Relaxed structures: ScCu9Ga2

In ScCu9Ga2, one Ga atom in 6 was replaced by Zn, Cd or Hg. All runs used one cell of 36 atoms, in which the atoms and the lattice relaxed.

ScCu9Ga2 (C2/m), relaxed in r2SCAN:
{"group": "C2/m", "cell": {"a": 8.403, "b": 4.852, "c": 8.31, "beta": 109.72}, "sites": [["Cu", "2d", 0, 0.5, 0.5], ["Cu", "4i", 0.0884, 0.5, 0.2573], ["Cu", "4i", 0.1659, 0.5, 0.9981], ["Cu", "8j", 0.1655, 0.2462, 0.7429], ["Ga", "4i", 0.1408, 0, 0.422], ["Sc", "2a", 0, 0, 0]]}

ScCu9Ga2 (C2/m), relaxed in PBEsol:
{"group": "C2/m", "cell": {"a": 8.365, "b": 4.829, "c": 8.292, "beta": 109.63}, "sites": [["Cu", "2d", 0, 0.5, 0.5], ["Cu", "4i", 0.0878, 0.5, 0.2567], ["Cu", "4i", 0.1662, 0.5, 0.9984], ["Cu", "8j", 0.1657, 0.2465, 0.7431], ["Ga", "4i", 0.1403, 0, 0.421], ["Sc", "2a", 0, 0, 0]]}

Zn substituting for Ga in ScCu9Ga2 (C2/m), 1 in 6, relaxed in r2SCAN:
36
Lattice="-2.4328 -1.4046 -7.8311 -0.0038 8.3988 0.0063 7.2717 -4.2027 0.0063" pbc="T T T"
Cu 4.841 -2.818 -7.801
Cu -0.018 0.022 -7.823
Cu 2.405 1.401 -7.801
Cu 2.431 4.172 -7.816
Cu -0.021 5.588 -7.777
Cu 3.609 -3.52 -5.803
Cu -0.008 -1.38 -5.814
Cu 4.83 -1.387 -5.819
Cu -1.211 0.689 -5.779
Cu 1.181 0.685 -5.803
Cu 3.639 0.676 -5.819
Cu 2.413 2.805 -5.773
Cu -1.243 4.883 -5.779
Cu 1.223 4.881 -5.808
Zn 2.413 -1.407 -4.511
Ga -0.012 2.796 -4.505
Ga 4.836 2.79 -4.499
Cu 4.79 -2.757 -3.895
Cu 2.432 1.326 -3.895
Cu 0.029 5.618 -3.899
Ga 0.036 -0.022 -3.343
Ga 4.816 -0.02 -3.324
Ga 2.421 4.24 -3.336
Cu 3.622 -2.09 -1.958
Cu 6.087 -2.107 -2.011
Cu 2.426 -0.018 -1.958
Cu 1.202 2.125 -2.021
Cu 3.644 2.125 -2.011
Cu 6.031 2.094 -2.001
Cu -0.017 4.178 -2.008
Cu 4.863 4.177 -2.015
Cu 1.227 6.309 -1.98
Sc 0.006 -0.007 -0.105
Sc 4.841 -0.005 -0.059
Sc 2.418 4.207 -0.099
Cu 7.266 1.395 0.008

Zn substituting for Ga in ScCu9Ga2 (C2/m), 1 in 6, relaxed in PBEsol:
36
Lattice="-2.4237 -1.3993 -7.8135 -0.0052 8.3613 0.0078 7.2385 -4.1852 0.0078" pbc="T T T"
Cu 4.815 -2.808 -7.791
Cu 2.391 1.392 -7.791
Cu -0.027 5.561 -7.766
Cu 3.59 -3.505 -5.795
Cu -0.01 -1.377 -5.809
Cu 4.804 -1.385 -5.811
Cu -1.209 0.684 -5.774
Cu 1.174 0.679 -5.795
Cu 3.617 0.67 -5.811
Cu 2.398 2.79 -5.766
Cu -1.24 4.86 -5.768
Cu 1.212 4.859 -5.801
Zn 2.4 -1.402 -4.507
Ga -0.014 2.781 -4.501
Ga 4.811 2.776 -4.493
Cu 4.766 -2.747 -3.89
Cu 2.418 1.319 -3.89
Cu 0.03 5.593 -3.894
Ga 0.037 -0.022 -3.324
Ga 4.791 -0.022 -3.302
Ga 2.408 4.222 -3.317
Cu 3.607 -2.082 -1.954
Cu 6.059 -2.099 -2.009
Cu 2.415 -0.018 -1.954
Cu 1.197 2.116 -2.017
Cu 3.626 2.115 -2.009
Cu 6.005 2.084 -1.996
Cu -0.017 4.161 -2.004
Cu 4.84 4.158 -2.009
Cu 1.22 6.28 -1.977
Sc 0.006 -0.006 -0.061
Sc 2.407 4.187 -0.053
Sc 4.818 -0.006 -0.017
Cu 2.404 1.421 0.005
Cu -0.005 5.573 -0.001
Cu 4.842 5.551 0.013

Cd substituting for Ga in ScCu9Ga2 (C2/m), 1 in 6, relaxed in r2SCAN:
36
Lattice="-2.4366 -1.4068 -7.8594 -0.0012 8.4221 0.0037 7.2932 -4.2121 0.0037" pbc="T T T"
Cu 2.439 -4.219 -7.853
Cu -0.003 0.01 -7.853
Cu 4.849 -2.809 -7.825
Cu 4.843 -0.011 -7.847
Cu 2.424 1.393 -7.825
Cu -0.005 5.612 -7.822
Cu 3.639 -3.551 -5.833
Cu -0.037 -1.385 -5.843
Cu 4.888 -1.387 -5.831
Cu -1.208 0.691 -5.834
Cu 1.176 0.716 -5.833
Cu 3.674 0.715 -5.831
Cu 2.425 2.819 -5.83
Cu -1.237 4.901 -5.832
Cu 1.213 4.871 -5.839
Cd 2.426 -1.407 -4.509
Ga -0.005 2.806 -4.526
Ga 4.858 2.803 -4.522
Cu 4.868 -2.822 -3.912
Cu 2.422 1.415 -3.912
Cu -0.013 5.608 -3.916
Ga -0.015 0.007 -3.326
Ga 4.878 0.009 -3.326
Ga 2.429 4.194 -3.322
Cu 3.637 -2.103 -1.98
Cu 6.102 -2.104 -2.009
Cu 2.429 -0.01 -1.98
Cu 1.201 2.127 -2.001
Cu 3.661 2.125 -2.009
Cu 6.055 2.108 -2.002
Cu -0.008 4.19 -2.006
Cu 4.873 4.187 -1.997
Cu 1.222 6.321 -1.979
Sc 0.004 -0.003 -0.113
Sc 4.857 -0.004 -0.142
Sc 2.43 4.215 -0.109

Cd substituting for Ga in ScCu9Ga2 (C2/m), 1 in 6, relaxed in PBEsol:
36
Lattice="-2.4257 -1.4005 -7.8403 -0.0024 8.3825 0.0044 7.2583 -4.1933 0.0044" pbc="T T T"
Cu 4.826 -2.8 -7.818
Cu 2.409 1.387 -7.818
Cu -0.009 5.584 -7.815
Cu 3.619 -3.531 -5.826
Cu -0.032 -1.381 -5.837
Cu 4.856 -1.384 -5.828
Cu -1.204 0.686 -5.829
Cu 1.172 0.707 -5.826
Cu 3.65 0.706 -5.828
Cu 2.41 2.805 -5.825
Cu -1.233 4.877 -5.826
Cu 1.206 4.853 -5.833
Cd 2.413 -1.401 -4.494
Ga -0.008 2.792 -4.528
Ga 4.832 2.788 -4.524
Cu 4.845 -2.806 -3.91
Cu 2.413 1.407 -3.91
Cu -0.017 5.579 -3.914
Ga -0.011 0.006 -3.298
Ga 4.85 0.005 -3.293
Ga 2.417 4.179 -3.294
Cu 3.621 -2.093 -1.98
Cu 6.071 -2.094 -2.007
Cu 2.418 -0.01 -1.98
Cu 1.196 2.115 -2.001
Cu 3.643 2.113 -2.007
Cu 6.026 2.098 -1.999
Cu -0.008 4.171 -2.003
Cu 4.848 4.169 -1.997
Cu 1.216 6.291 -1.983
Sc 0.004 -0.003 -0.058
Sc 4.834 -0.004 -0.069
Sc 2.417 4.195 -0.054
Cu 4.852 -2.8 0
Cu 2.421 1.41 0
Cu 7.248 1.39 0.005

Hg substituting for Ga in ScCu9Ga2 (C2/m), 1 in 6, relaxed in r2SCAN:
36
Lattice="-2.4439 -1.411 -7.8502 -0.0039 8.4357 0.0066 7.3036 -4.2212 0.0066" pbc="T T T"
Cu 4.852 -2.821 -7.824
Cu 2.419 1.394 -7.824
Cu -0.015 5.617 -7.819
Cu 3.645 -3.572 -5.831
Cu -0.055 -1.39 -5.847
Cu 4.9 -1.394 -5.835
Cu -1.215 0.688 -5.831
Cu 1.164 0.724 -5.831
Cu 3.679 0.722 -5.835
Cu 2.42 2.821 -5.824
Cu -1.247 4.905 -5.825
Cu 1.201 4.864 -5.84
Hg 2.424 -1.413 -4.56
Ga -0.011 2.808 -4.517
Ga 4.858 2.804 -4.51
Cu 4.875 -2.825 -3.913
Cu 2.427 1.416 -3.913
Cu -0.023 5.612 -3.916
Ga -0.03 0.018 -3.284
Ga 4.9 0.016 -3.283
Ga 2.433 4.182 -3.277
Cu 3.642 -2.105 -1.979
Cu 6.103 -2.095 -2.011
Cu 2.434 -0.013 -1.979
Cu 1.196 2.116 -2.005
Cu 3.672 2.114 -2.011
Cu 6.071 2.124 -1.999
Cu 0.007 4.198 -2.006
Cu 4.862 4.194 -1.999
Cu 1.225 6.333 -1.985
Sc 4.862 -0.006 -0.085
Cu 4.886 -2.82 -0.002
Sc 0.005 -0.004 -0.05
Cu 2.436 1.422 -0.002
Cu 7.291 1.397 0.005
Sc 2.431 4.224 -0.043

Hg substituting for Ga in ScCu9Ga2 (C2/m), 1 in 6, relaxed in PBEsol:
36
Lattice="-2.4297 -1.4028 -7.8378 -0.0041 8.3911 0.0058 7.2649 -4.1991 0.0058" pbc="T T T"
Cu 4.829 -2.807 -7.826
Cu 2.406 1.389 -7.826
Sc -0.012 2.798 -7.825
Cu -0.014 5.588 -7.823
Sc -2.429 6.985 -7.825
Cu 3.625 -3.545 -5.832
Cu -0.044 -1.384 -5.847
Cu 4.868 -1.388 -5.838
Cu -1.207 0.685 -5.835
Cu 1.165 0.715 -5.832
Cu 3.655 0.713 -5.838
Cu 2.408 2.807 -5.829
Cu 1.198 4.848 -5.841
Cu -1.238 4.881 -5.832
Hg 2.412 -1.405 -4.535
Ga -0.011 2.794 -4.518
Ga 4.833 2.788 -4.513
Cu 4.856 -2.81 -3.917
Cu 2.418 1.413 -3.917
Cu -0.03 5.579 -3.921
Ga -0.02 0.013 -3.266
Ga 4.863 0.01 -3.256
Ga 2.42 4.17 -3.26
Cu 3.624 -2.094 -1.987
Cu 6.07 -2.087 -2.011
Cu 2.422 -0.011 -1.987
Cu 1.191 2.105 -2.009
Cu 3.651 2.103 -2.011
Cu 6.037 2.11 -2.001
Cu 0.004 4.176 -2.007
Cu 4.838 4.173 -2.003
Cu 1.217 6.298 -1.994
Cu 4.857 -2.804 -0.011
Sc 4.838 -0.005 0.005
Cu 2.423 1.412 -0.011
Cu 7.255 1.391 -0.006
